Relaxed structures: Cd3HgZn4S8

One point defect at a time was put into Cd3HgZn4S8: Hg-on-Zn antisite (site 3 of 4); Cd vacancy (site 1 of 3); F interstitial. The perfect cell has 32 atoms. Its lattice was held, and the atoms relaxed.

Cd3HgZn4S8 (Pm), relaxed in r2SCAN+SOC (our DFT code):
{"group": "Pm", "cell": {"a": 6.908, "b": 3.966, "c": 13.27, "beta": 99.97}, "sites": [["Cd", "1a", 0.4997, 0, 0.9965], ["Cd", "1b", 0.2409, 0.5, 0.7452], ["Cd", "1b", 0.753, 0.5, 0.2553], ["Hg", "1a", 0.2466, 0, 0.2453], ["S", "1a", 0.1652, 0, 0.051], ["S", "1a", 0.4531, 0, 0.8049], ["S", "1a", 0.6928, 0, 0.5655], ["S", "1a", 0.9437, 0, 0.3285], ["S", "1b", 0.1858, 0.5, 0.5529], ["S", "1b", 0.4431, 0.5, 0.3279], ["S", "1b", 0.7057, 0.5, 0.0633], ["S", "1b", 0.9191, 0.5, 0.8122], ["Zn", "1a", 0.0023, 0, 0.5051], ["Zn", "1a", 0.7515, 0, 0.7463], ["Zn", "1b", 0.5062, 0.5, 0.5073], ["Zn", "1b", 0.9914, 0.5, 0.9927]]}

Cd3HgZn4S8 (Pm), relaxed in PBEsol+D3 (SIESTA):
{"group": "Pm", "cell": {"a": 6.82, "b": 3.924, "c": 13.127, "beta": 99.89}, "sites": [["Cd", "1a", 0.2408, 0, 0.7456], ["Cd", "1a", 0.7534, 0, 0.2558], ["Cd", "1b", 0.5007, 0.5, 0.9968], ["Hg", "1b", 0.2477, 0.5, 0.2442], ["S", "1a", 0.1859, 0, 0.5536], ["S", "1a", 0.4431, 0, 0.3277], ["S", "1a", 0.7052, 0, 0.0642], ["S", "1a", 0.9185, 0, 0.8115], ["S", "1b", 0.166, 0.5, 0.0501], ["S", "1b", 0.4514, 0.5, 0.8056], ["S", "1b", 0.6918, 0.5, 0.5651], ["S", "1b", 0.9437, 0.5, 0.3282], ["Zn", "1a", 0.5068, 0, 0.5077], ["Zn", "1a", 0.9922, 0, 0.9921], ["Zn", "1b", 0.0015, 0.5, 0.5059], ["Zn", "1b", 0.7513, 0.5, 0.7459]]}

A neutral Hg-on-Zn antisite (site 3 of 4) in Cd3HgZn4S8 (Pm), 32-atom cell, relaxed in r2SCAN (our DFT code):
32
Lattice="0 -7.9333 0 -6.916 -3.9667 -0.0007 2.304 3.9667 -13.0744" pbc="T T T"
S -3.588 -5.944 -12.448
S -3.588 -1.989 -12.448
S 0.132 0 -12.274
S 0.127 -3.967 -12.231
Hg -3.51 -5.898 -9.913
Hg -3.51 -2.035 -9.913
Cd 0.021 0 -9.775
Cd 0.005 -3.967 -9.717
S -2.329 0 -8.992
S -2.305 -3.967 -8.769
S 1.144 -1.973 -8.771
S 1.144 1.973 -8.771
Zn -5.757 -9.926 -6.467
Zn -5.757 -5.941 -6.467
Zn -2.282 -3.967 -6.429
Hg -2.257 0 -6.448
S -4.727 -7.933 -5.798
S -4.597 -3.967 -5.838
S -1.051 -5.836 -5.614
S -1.051 -2.097 -5.614
Cd -4.666 -7.933 -3.297
Zn -1.121 -5.936 -3.274
Cd -4.66 -3.967 -3.323
Zn -1.121 -1.997 -3.274
S -3.326 -5.95 -2.55
S -3.326 -1.983 -2.55
S -0.124 0 -2.453
S -0.12 -3.967 -2.427
Zn -0.048 -7.933 -0.097
Zn -0.04 -3.967 -0.101
Cd -3.446 -5.955 -0.045
Cd -3.446 -1.978 -0.045

A neutral Hg-on-Zn antisite (site 3 of 4) in Cd3HgZn4S8 (Pm), 32-atom cell, relaxed in PBEsol (our DFT code):
32
Lattice="0 -7.88 0 -6.8576 -3.94 0.0007 2.2872 3.94 -12.9703" pbc="T T T"
S -3.554 -5.905 -12.338
S -3.554 -1.975 -12.338
S 0.127 0 -12.178
S 0.124 -3.94 -12.137
Hg -3.473 -5.863 -9.825
Hg -3.473 -2.017 -9.825
Cd 0.026 0 -9.702
Cd 0.007 -3.94 -9.647
S -2.303 0 -8.915
S -2.284 -3.94 -8.706
S 1.136 -1.961 -8.708
S 1.136 1.961 -8.708
Zn -5.71 -9.86 -6.414
Zn -5.71 -5.9 -6.414
Zn -2.262 -3.94 -6.38
Hg -2.236 0 -6.394
S -4.684 -7.88 -5.752
S -4.559 -3.94 -5.793
S -1.046 -5.799 -5.572
S -1.046 -2.081 -5.572
Cd -4.624 -7.88 -3.27
Cd -4.618 -3.94 -3.297
Zn -1.108 -5.898 -3.246
Zn -1.108 -1.982 -3.246
S -3.302 -5.91 -2.527
S -3.302 -1.97 -2.527
S -0.116 -3.94 -2.408
S -0.119 0 -2.434
Zn -0.043 -7.88 -0.093
Zn -0.035 -3.94 -0.095
Cd -3.421 -5.916 -0.043
Cd -3.421 -1.964 -0.043

A neutral Hg-on-Zn antisite (site 3 of 4) in Cd3HgZn4S8 (Pm), 32-atom cell, relaxed in r2SCAN+SOC (our DFT code):
32
Lattice="0 -7.9321 0 -6.9081 -3.966 -0.0014 2.3001 3.966 -13.0686" pbc="T T T"
S -3.587 -5.944 -12.431
S -3.587 -1.988 -12.431
S 0.127 0 -12.268
S 0.123 -3.966 -12.228
Hg -3.503 -5.901 -9.904
Hg -3.503 -2.031 -9.904
Cd 0.021 0 -9.77
Cd 0.004 -3.966 -9.716
S -2.329 0 -8.983
S -2.307 -3.966 -8.774
S 1.146 -1.973 -8.771
S 1.146 1.973 -8.771
Zn -5.75 -5.94 -6.468
Zn -5.75 -1.992 -6.468
Zn -2.28 -3.966 -6.432
Hg -2.254 0 -6.444
S -4.717 -7.932 -5.799
S -4.593 -3.966 -5.838
S -1.053 -5.839 -5.616
S -1.053 -2.093 -5.616
Cd -4.659 -7.932 -3.299
Zn -1.119 -5.936 -3.273
Cd -4.654 -3.966 -3.325
Zn -1.119 -1.996 -3.273
S -3.324 -5.949 -2.549
S -3.324 -1.983 -2.549
S -0.119 -3.966 -2.424
S -0.123 0 -2.45
Zn -0.047 -7.932 -0.093
Zn -0.04 -3.966 -0.096
Cd -3.446 -5.954 -0.045
Cd -3.446 -1.978 -0.045

A neutral Hg-on-Zn antisite (site 3 of 4) in Cd3HgZn4S8 (Pm), 32-atom cell, relaxed in PBEsol+D3 (SIESTA):
32
Lattice="0 -7.8472 0 -6.8205 -3.9236 -0.0047 2.2646 3.9236 -12.9304" pbc="T T T"
S -3.539 -5.879 -12.322
S -3.539 -1.968 -12.322
S 0.111 -3.924 -12.082
S 0.114 0 -12.123
Hg -3.459 -5.816 -9.825
Hg -3.459 -2.031 -9.825
Cd -0.007 0 -9.655
Cd 0.014 -3.924 -9.602
S -2.331 0 -8.9
S -2.27 -3.924 -8.678
S 1.127 -1.943 -8.681
S 1.127 1.943 -8.681
Zn -5.681 -9.819 -6.392
Zn -5.681 -5.876 -6.392
Zn -2.255 -3.924 -6.354
Hg -2.216 0 -6.393
S -4.538 -3.924 -5.764
S -4.651 -7.847 -5.736
S -1.046 -5.777 -5.558
S -1.046 -2.07 -5.558
Cd -4.606 -7.847 -3.269
Cd -4.594 -3.924 -3.28
Zn -1.107 -5.874 -3.24
Zn -1.107 -1.973 -3.24
S -3.297 -5.889 -2.513
S -3.297 -1.959 -2.513
S -0.122 -3.924 -2.41
S -0.123 0 -2.432
Zn -0.043 -7.847 -0.101
Zn -0.035 -3.924 -0.106
Cd -3.392 -5.891 -0.04
Cd -3.392 -1.956 -0.04

A neutral Cd vacancy (site 1 of 3) in Cd3HgZn4S8 (Pm), 32-atom cell, relaxed in r2SCAN (our DFT code):
31
Lattice="0 -7.9333 0 -6.916 -3.9667 -0.0007 2.304 3.9667 -13.0744" pbc="T T T"
S -3.629 -1.983 -12.454
S -3.574 -5.95 -12.423
S 0.06 -3.842 -12.327
S 0.06 -0.125 -12.327
Hg -3.497 -1.983 -10.006
Hg -3.465 -5.95 -9.891
Cd 0.008 -3.958 -9.854
Cd 0.008 -0.009 -9.854
S -2.298 -3.942 -8.8
S 1.148 -1.983 -8.785
S -2.298 -0.025 -8.8
S 1.139 1.983 -8.789
Zn -5.76 -5.95 -6.46
Zn -5.769 -9.917 -6.444
Zn -2.283 -7.936 -6.436
Zn -2.283 -3.964 -6.436
S -4.599 -7.93 -5.812
S -4.599 -3.97 -5.812
S -1.139 -5.95 -5.668
S -1.123 -1.983 -5.678
Zn -1.2 -5.95 -3.266
Zn -1.117 -1.983 -3.286
Cd -4.581 -7.832 -3.248
Cd -4.581 -4.068 -3.248
S -3.325 -1.983 -2.551
S -0.096 -3.968 -2.466
S -0.096 0.002 -2.466
S -3.274 -5.95 -2.289
Zn -0.094 -7.942 -0.091
Zn -0.094 -3.958 -0.091
Cd -3.376 -1.983 -0.024

A neutral Cd vacancy (site 1 of 3) in Cd3HgZn4S8 (Pm), 32-atom cell, relaxed in PBEsol (our DFT code):
31
Lattice="0 -7.88 0 -6.8576 -3.94 0.0007 2.2872 3.94 -12.9703" pbc="T T T"
S -3.535 -5.91 -12.316
S -3.577 -1.97 -12.348
S 0.046 -3.792 -12.248
S 0.046 -0.148 -12.248
Hg -3.471 -1.97 -9.911
Hg -3.434 -5.91 -9.804
Cd 0.009 -3.931 -9.796
Cd 0.009 -0.009 -9.796
S -2.275 -3.916 -8.737
S 1.135 -1.97 -8.725
S -2.275 -0.024 -8.737
S 1.122 1.97 -8.731
Zn -5.724 -9.85 -6.393
Zn -2.262 -7.882 -6.387
Zn -5.714 -5.91 -6.409
Zn -2.262 -3.938 -6.387
S -4.561 -7.876 -5.763
S -4.561 -3.944 -5.763
S -1.132 -5.91 -5.621
S -1.115 -1.97 -5.632
Zn -1.103 -1.97 -3.254
Cd -4.533 -7.771 -3.221
Zn -1.193 -5.91 -3.235
Cd -4.533 -4.049 -3.221
S -3.301 -1.97 -2.524
S -0.088 -3.943 -2.445
S -0.088 0.003 -2.445
S -3.247 -5.91 -2.229
Zn -0.089 -7.894 -0.081
Zn -0.089 -3.926 -0.081
Cd -3.338 -1.97 -0.013

A neutral Cd vacancy (site 1 of 3) in Cd3HgZn4S8 (Pm), 32-atom cell, relaxed in r2SCAN+SOC (our DFT code):
31
Lattice="0 -7.9321 0 -6.9081 -3.966 -0.0014 2.3001 3.966 -13.0686" pbc="T T T"
S -3.57 -5.949 -12.406
S -3.625 -1.983 -12.436
S 0.052 -3.837 -12.326
S 0.052 -0.129 -12.326
Hg -3.493 -1.983 -9.995
Hg -3.461 -5.949 -9.883
Cd 0.008 -3.957 -9.856
Cd 0.008 -0.009 -9.856
S -2.3 -3.942 -8.802
S 1.15 -1.983 -8.785
S -2.3 -0.024 -8.802
S 1.14 1.983 -8.79
Zn -5.753 -5.949 -6.461
Zn -5.762 -9.915 -6.445
Zn -2.281 -7.935 -6.437
Zn -2.281 -3.963 -6.437
S -4.594 -7.929 -5.811
S -4.594 -3.969 -5.811
S -1.138 -5.949 -5.668
S -1.122 -1.983 -5.677
Zn -1.194 -5.949 -3.262
Zn -1.114 -1.983 -3.283
Cd -4.576 -7.833 -3.248
Cd -4.576 -4.065 -3.248
S -0.095 -3.968 -2.461
S -3.321 -1.983 -2.549
S -0.095 0.002 -2.461
S -3.272 -5.949 -2.295
Zn -0.094 -7.942 -0.082
Zn -0.094 -3.957 -0.082
Cd -3.373 -1.983 -0.021

A neutral Cd vacancy (site 1 of 3) in Cd3HgZn4S8 (Pm), 32-atom cell, relaxed in PBEsol+D3 (SIESTA):
31
Lattice="0 -7.8472 0 -6.8205 -3.9236 -0.0047 2.2646 3.9236 -12.9304" pbc="T T T"
S -3.474 -1.962 -12.379
S -3.518 -5.885 -12.294
S -0.003 -3.719 -12.233
S -0.003 -0.204 -12.233
Hg -3.443 -1.962 -9.931
Hg -3.408 -5.885 -9.79
Cd 0.01 -3.915 -9.78
Cd 0.01 -0.009 -9.78
S -2.265 -3.893 -8.719
S 1.126 -1.962 -8.702
S -2.265 -0.031 -8.719
S 1.125 1.962 -8.717
Zn -2.255 -7.85 -6.369
Zn -5.696 -5.885 -6.388
Zn 1.113 -5.885 -6.36
Zn -2.255 -3.921 -6.369
S -4.543 -7.842 -5.729
S -4.543 -3.929 -5.729
S -1.146 -5.885 -5.596
S -1.122 -1.962 -5.617
Cd -4.508 -7.721 -3.198
Zn -1.215 -5.885 -3.218
Cd -4.508 -4.05 -3.198
Zn -1.107 -1.962 -3.249
S -3.304 -1.962 -2.509
S -0.095 -3.929 -2.447
S -0.095 0.006 -2.447
S -3.246 -5.885 -2.111
Zn -0.089 -7.87 -0.08
Zn -0.089 -3.9 -0.08
Cd -3.304 -1.962 -0.002

A neutral F interstitial in Cd3HgZn4S8 (Pm), 32-atom cell, relaxed in r2SCAN (our DFT code):
33
Lattice="0 -7.9333 0 -6.916 -3.9667 -0.0007 2.304 3.9667 -13.0744" pbc="T T T"
S 0.113 0 -12.362
S -3.692 -6.045 -12.28
S -3.692 -1.889 -12.28
S 0.057 -3.967 -12.15
Cd -0.037 0 -9.894
Hg -3.558 -5.989 -9.788
Hg -3.558 -1.944 -9.788
Cd -0.059 -3.967 -9.676
S -2.386 -3.967 -8.742
S 1.055 -1.952 -8.739
S -2.3 0 -8.745
S 1.055 1.952 -8.739
Zn -2.35 -7.933 -6.396
Zn 1.094 -5.94 -6.425
Zn -2.348 -3.967 -6.39
Zn 1.094 -1.993 -6.425
S -4.661 -7.933 -5.8
S -4.674 -3.967 -5.834
S -1.186 -5.956 -5.678
S -1.186 -1.978 -5.678
Zn -1.205 -5.94 -3.319
Cd -4.784 -3.967 -3.315
Zn -1.205 -1.993 -3.319
Cd -4.721 -7.933 -3.198
S -3.379 -5.895 -2.599
S -3.379 -2.038 -2.599
S -0.247 -3.967 -2.523
S -0.228 0 -2.409
F -4.772 -7.933 -0.789
Zn -6.78 -7.933 -0.164
Cd -3.573 -9.862 -0.078
Cd -3.573 -6.004 -0.078
Zn -0.155 -7.933 -0.024

A neutral F interstitial in Cd3HgZn4S8 (Pm), 32-atom cell, relaxed in PBEsol (our DFT code):
33
Lattice="0 -7.88 0 -6.8576 -3.94 0.0007 2.2872 3.94 -12.9703" pbc="T T T"
S 0.121 0 -12.256
S -3.649 -6.002 -12.178
S -3.649 -1.878 -12.178
S 0.057 -3.94 -12.062
Cd -0.034 0 -9.807
Hg -3.526 -5.949 -9.705
Hg -3.526 -1.931 -9.705
Cd -0.057 -3.94 -9.609
S -2.366 -3.94 -8.681
S 1.046 -1.941 -8.675
S -2.281 0 -8.682
S 1.046 1.941 -8.675
Zn 1.081 -5.901 -6.373
Zn 1.081 -1.979 -6.373
Zn -2.327 -7.88 -6.348
Zn -2.327 -3.94 -6.343
S -4.621 -7.88 -5.757
S -4.636 -3.94 -5.787
S -1.179 -5.915 -5.635
S -1.179 -1.965 -5.635
Zn -1.194 -5.902 -3.291
Cd -4.737 -3.94 -3.289
Zn -1.194 -1.978 -3.291
Cd -4.684 -7.88 -3.187
S -3.357 -5.86 -2.57
S -3.357 -2.02 -2.57
S -0.243 -3.94 -2.501
S -0.222 0 -2.393
F -4.735 -7.88 -0.778
Zn -6.734 -7.88 -0.151
Cd -3.534 -9.809 -0.067
Cd -3.534 -5.951 -0.067
Zn -0.143 -7.88 -0.024

A neutral F interstitial in Cd3HgZn4S8 (Pm), 32-atom cell, relaxed in r2SCAN+SOC (our DFT code):
33
Lattice="0 -7.9321 0 -6.9081 -3.966 -0.0014 2.3001 3.966 -13.0686" pbc="T T T"
S 0.113 0 -12.358
S -3.686 -6.043 -12.264
S -3.686 -1.889 -12.264
S 0.057 -3.966 -12.146
Cd -0.04 0 -9.892
Hg -3.556 -5.987 -9.78
Hg -3.556 -1.945 -9.78
Cd -0.06 -3.966 -9.675
S -2.389 -3.966 -8.745
S 1.055 -1.951 -8.739
S -2.305 0 -8.749
S 1.055 1.951 -8.739
Zn -2.348 -7.932 -6.397
Zn 1.093 -5.94 -6.424
Zn -2.346 -3.966 -6.39
Zn 1.093 -1.993 -6.424
S -4.656 -7.932 -5.8
S -4.67 -3.966 -5.833
S -1.185 -5.955 -5.679
S -1.185 -1.977 -5.679
Zn -1.204 -5.94 -3.318
Cd -4.777 -3.966 -3.315
Zn -1.204 -1.992 -3.318
Cd -4.717 -7.932 -3.199
S -3.377 -5.895 -2.598
S -3.377 -2.037 -2.598
S -0.248 -3.966 -2.522
S -0.226 0 -2.406
F -4.769 -7.932 -0.788
Zn -6.77 -7.932 -0.16
Cd -3.567 -9.861 -0.076
Cd -3.567 -6.003 -0.076
Zn -0.149 -7.932 -0.019

A neutral F interstitial in Cd3HgZn4S8 (Pm), 32-atom cell, relaxed in PBEsol+D3 (SIESTA):
33
Lattice="0 -7.8472 0 -6.8205 -3.9236 -0.0047 2.2646 3.9236 -12.9304" pbc="T T T"
S 0.107 0 -12.235
S -3.643 -5.975 -12.143
S -3.643 -1.872 -12.143
S 0.027 -3.924 -12.017
Cd -0.023 0 -9.794
Hg -3.5 -5.93 -9.677
Hg -3.5 -1.917 -9.677
Cd -0.059 -3.924 -9.574
S -2.358 -3.924 -8.651
S -2.25 0 -8.655
S 1.035 -1.93 -8.65
S 1.035 1.93 -8.65
Zn -2.309 -7.847 -6.323
Zn 1.071 -5.878 -6.346
Zn -2.311 -3.924 -6.314
Zn 1.071 -1.969 -6.346
S -4.611 -3.924 -5.769
S -4.596 -7.847 -5.744
S -1.175 -5.891 -5.62
S -1.175 -1.957 -5.62
Zn -1.193 -5.879 -3.286
Cd -4.724 -3.924 -3.282
Zn -1.193 -1.968 -3.286
Cd -4.665 -7.847 -3.198
S -3.356 -5.835 -2.562
S -3.356 -2.012 -2.562
S -0.245 -3.924 -2.496
S -0.232 0 -2.389
F -4.706 -7.847 -0.787
Zn -6.703 -7.847 -0.156
Cd -3.523 -9.775 -0.067
Cd -3.523 -5.919 -0.067
Zn -0.151 -7.847 -0.035
